Relaxed structures: YGa2AlN4

Biaxial strain was applied to YGa2AlN4 in the (001) plane. Positive strain is tensile. Indices refer to the conventional cell of the ordered crystal (Pm). On the hexagonal axes of the simpler crystal in which Al and Y aren't told apart, (001) is of the type {10-10}. The atoms and the rest of the lattice relaxed, so that the only stress is the imposed one.

YGa2AlN4 (Pm), relaxed in PBEsol (Quantum ESPRESSO):
{"group": "Pm", "cell": {"a": 5.199, "b": 3.306, "c": 5.856, "beta": 90.98}, "sites": [["Al", "1a", 0.0081, 0, 0.9983], ["Ga", "1a", 0.4964, 0, 0.6795], ["Ga", "1b", 0.498, 0.5, 0.1545], ["N", "1a", 0.1285, 0, 0.705], ["N", "1a", 0.6365, 0, 0.0035], ["N", "1b", 0.1239, 0.5, 0.1311], ["N", "1b", 0.5709, 0.5, 0.4977], ["Y", "1b", 0.0104, 0.5, 0.497]]}

YGa2AlN4 (Pm), -1.6% biaxial strain in the (001) plane, relaxed in PBEsol (Quantum ESPRESSO):
{"group": "Pm", "cell": {"a": 5.116, "b": 3.253, "c": 5.938, "beta": 90.88}, "sites": [["Al", "1a", 0.0084, 0, 0.9982], ["Ga", "1a", 0.4988, 0, 0.6807], ["Ga", "1b", 0.4994, 0.5, 0.1543], ["N", "1a", 0.1258, 0, 0.7083], ["N", "1a", 0.6344, 0, 0.001], ["N", "1b", 0.122, 0.5, 0.1333], ["N", "1b", 0.5691, 0.5, 0.4953], ["Y", "1b", 0.0149, 0.5, 0.4956]]}

YGa2AlN4 (Pm), -0.8% biaxial strain in the (001) plane, relaxed in PBEsol (Quantum ESPRESSO):
{"group": "Pm", "cell": {"a": 5.157, "b": 3.279, "c": 5.897, "beta": 90.93}, "sites": [["Al", "1a", 0.0082, 0, 0.9983], ["Ga", "1a", 0.4976, 0, 0.6801], ["Ga", "1b", 0.4987, 0.5, 0.1543], ["N", "1a", 0.1272, 0, 0.7067], ["N", "1a", 0.6355, 0, 0.0023], ["N", "1b", 0.123, 0.5, 0.1322], ["N", "1b", 0.57, 0.5, 0.4965], ["Y", "1b", 0.0126, 0.5, 0.4962]]}

YGa2AlN4 (Pm), +0.8% biaxial strain in the (001) plane, relaxed in PBEsol (Quantum ESPRESSO):
{"group": "Pm", "cell": {"a": 5.241, "b": 3.332, "c": 5.816, "beta": 91.02}, "sites": [["Al", "1a", 0.008, 0, 0.9984], ["Ga", "1a", 0.4953, 0, 0.6789], ["Ga", "1b", 0.4974, 0.5, 0.1547], ["N", "1a", 0.1298, 0, 0.7033], ["N", "1a", 0.6375, 0, 0.0047], ["N", "1b", 0.1246, 0.5, 0.1301], ["N", "1b", 0.5718, 0.5, 0.4989], ["Y", "1b", 0.0083, 0.5, 0.4977]]}

YGa2AlN4 (Pm), +1.6% biaxial strain in the (001) plane, relaxed in PBEsol (Quantum ESPRESSO):
{"group": "Pm", "cell": {"a": 5.282, "b": 3.358, "c": 5.776, "beta": 91.06}, "sites": [["Al", "1a", 0.008, 0, 0.9983], ["Ga", "1a", 0.4943, 0, 0.6784], ["Ga", "1b", 0.4968, 0.5, 0.1549], ["N", "1a", 0.131, 0, 0.7015], ["N", "1a", 0.6384, 0, 0.0057], ["N", "1b", 0.1254, 0.5, 0.1292], ["N", "1b", 0.5726, 0.5, 0.5001], ["Y", "1b", 0.0063, 0.5, 0.4985]]}

YGa2AlN4 (Pm), +1.6% biaxial strain in the (001) plane, other dimensions held, relaxed in PBEsol (Quantum ESPRESSO):
{"group": "Pm", "cell": {"a": 5.282, "b": 3.358, "c": 5.856, "beta": 91.0}, "sites": [["Al", "1a", 0.0082, 0, 0.9979], ["Ga", "1a", 0.4944, 0, 0.6788], ["Ga", "1b", 0.4969, 0.5, 0.1547], ["N", "1a", 0.1297, 0, 0.703], ["N", "1a", 0.6376, 0, 0.0043], ["N", "1b", 0.1246, 0.5, 0.1306], ["N", "1b", 0.5728, 0.5, 0.4991], ["Y", "1b", 0.0086, 0.5, 0.4983]]}
